Relaxed structures: ScInAl2O6

In ScInAl2O6, every Al atom was replaced by Ga or Y. Each began in the structure of ScInAl2O6, and the atoms and the lattice relaxed within its symmetry.

ScInGa2O6 (R3), held on the lattice of ScInAl2O6, relaxed in PBEsol (VASP):
{"group": "R3", "cell": {"a": 5.11, "c": 13.253}, "sites": [["Ga", "3a", 0, 0, 0.1471], ["Ga", "3a", 0, 0, 0.6446], ["In", "3a", 0, 0, 0.3672], ["O", "9b", 0.0171, 0.6353, 0.9119], ["O", "9b", 0.0219, 0.3949, 0.4138], ["Sc", "3a", 0, 0, 0.8638]]}
